Relaxed structures: HfSnS3Se

One point defect at a time was put into HfSnS3Se: Se-on-Sn antisite; Hf interstitial. The perfect cell has 24 atoms. Its lattice was held, and the atoms relaxed.

A neutral Se-on-Sn antisite in HfSnS3Se (P3m1), 24-atom cell, relaxed in rVV10:
{"group": "P3m1", "cell": {"a": 7.469, "c": 11.977}, "sites": [["Hf", "1c", "2/3", "1/3", 0.1353], ["Hf", "3d", 0.1665, 0.3331, 0.135], ["S", "1a", 0, 0, 0.251], ["S", "1b", "1/3", "2/3", 0.4978], ["S", "1c", "2/3", "1/3", 0.7456], ["S", "3d", 0.0002, 0.5001, 0.2516], ["S", "3d", 0.1656, 0.3312, 0.7461], ["S", "3d", 0.3311, 0.1655, 0.4976], ["Se", "1a", 0, 0, 0.6223], ["Se", "1b", "1/3", "2/3", 0.9976], ["Se", "3d", 0.3336, 0.1668, 0.9982], ["Sn", "3d", 0.5001, 0.0001, 0.6217]]}
